Monoclinic LuAgSe2 from first principles

LuAgSe2 was derived from YAgS2 (P2/m) by replacing S by Se, then replacing Y by Lu.

Method
Our DFT code relaxed the cell in r2SCAN, with our DFT code's soft PAW datasets, plane waves to 500 eV, Gaussian smearing of 0.1 eV. That geometry also served for the hybrid HSE06 (VASP). A copy was also relaxed with PBEsol (our DFT code) and the machine-learned potential PET-OMat-S.

Computing times, on virtual CPUs of a shared AMD EPYC server
Method | k-points | One run
r2SCAN (our DFT code) | 5×9×5 | 2 min on 1 CPU
r2SCAN (VASP) | 5×9×5 | not given
PBEsol (our DFT code) | 5×9×5 | 70 s on 1 CPU
LAK (VASP) | 5×9×5 | not given
TASK (VASP) | 5×9×5 | not given
RS-DDH (VASP) | 3×5×3 | not given
HSE06 (VASP) | 3×5×3 | not given
PET-OMat-S | n/a | 1 s on 1 CPU
One run is the wall time to compute the 8-atom cell from scratch, at fixed geometry with those k-points, plus any analysis of its bands, orbitals and charges, which differs between methods. One run of RS-DDH (VASP) leaves out the run for its permittivity.

Structure
The crystal is monoclinic (P2/m). Its primitive cell in POSCAR format:
LuAgSe2
1.0
7.0289 0 0.0143
0 4.0969 0
-0.1236 0 7.0599
Se Lu Ag
4 2 2
Direct
0.2153 0 0.3352
0.7847 0 0.6648
0.2213 0.5 0.8409
0.7787 0.5 0.1591
0 0 0
0 0.5 0.5
0.4168 0 0.6906
0.5832 0 0.3094

Lu has 6 Se at 2.79 to 2.85 Å.

Properties
Property | r2SCAN | HSE06 | PBEsol | PET-OMat-S
Band gap (eV) | 1.82 | 2.32 | 1.24 | n/a
Formation energy (eV/atom) | −1.350 | n/a | −1.125 | −1.178
Volume per atom (Å³) | 25.41 | n/a | 24.34 | 25.82
Bulk modulus (GPa) | n/a | n/a | 54 | 49
Harmonic-mean electron mass (m_e) | 0.211 | n/a | 0.160 | n/a
Harmonic-mean hole mass (m_e) | 0.32 | n/a | 0.27 | n/a
Shear modulus (GPa) | n/a | n/a | 21 | 19
Debye temperature from elasticity (K) | n/a | n/a | 192 | 186
Highest TO phonon at Γ (cm⁻¹) | n/a | n/a | 202 | 193

In r2SCAN the gap is direct; the valence edge is mainly Se p.

Stability
At 0 K, PBEsol finds no imaginary vibration at the zone centre.